Trigonal Sr3Li2Zn2As4 from first principles

Sr3Li2Zn2As4 was modelled from Sr3Cu2Zn2As4 (P-3m1) by replacing Cu by Li.

Structure relaxed by r2SCAN in the program VASP. Also run on that structure: the hybrid HSE06 (VASP). Relaxed separately: PBEsol (GPAW).

Computing times, on virtual CPUs of a shared AMD EPYC server
Method | k-points | One run
r2SCAN (VASP) | 9×9×2 | not given
r2SCAN (GPAW) | 9×9×2 | 3.1 min on 8 CPUs
PBEsol (GPAW) | 9×9×2 | 3.8 min on 2 CPUs
HSE06 (VASP) | 8×8×2 | not given
One run is the wall time to compute the 11-atom cell from scratch, at fixed geometry with those k-points, plus any analysis of its bands, orbitals and charges, which differs between methods. HSE06 (VASP) takes its exact exchange from every second k-point along each axis.

The density of states is a broadened average over interpolated bands, and can be 20% or more from the value at the Fermi level itself.

The crystal is trigonal (P-3m1). Its primitive cell in JSON:
{"lattice_angstrom": [[-2.1773, 3.7711, 0.0], [-2.1773, -3.7711, 0.0], [0.0, 0.0, 15.4892]], "species": ["Li", "Li", "Zn", "Zn", "As", "As", "As", "As", "Sr", "Sr", "Sr"], "fractional": [[0.3333, 0.6667, 0.1352], [0.6667, 0.3333, 0.8648], [0.3333, 0.6667, 0.5608], [0.6667, 0.3333, 0.4392], [0.3333, 0.6667, 0.3947], [0.6667, 0.3333, 0.6053], [0.3333, 0.6667, 0.8652], [0.6667, 0.3333, 0.1348], [0.0, 0.0, 0.0], [0.0, 0.0, 0.2701], [0.0, 0.0, 0.7299]]}

Band gap (eV): r2SCAN gives 0.33, HSE06 gives 0.80, PBEsol gives 0.00
Formation energy (eV/atom): r2SCAN gives −1.024, PBEsol gives −0.840
Volume per atom (Å³): r2SCAN gives 23.12, PBEsol gives 22.58
Density of states within 0.4 eV of E_F (states/eV per atom): PBEsol gives 0.04

In r2SCAN the gap is indirect; the valence edge is mainly As p; the conduction edge is mainly Zn s.

At 0 K, the machine-learned potential PET-MAD-S 1.6 finds no imaginary vibration in a supercell of 44 atoms.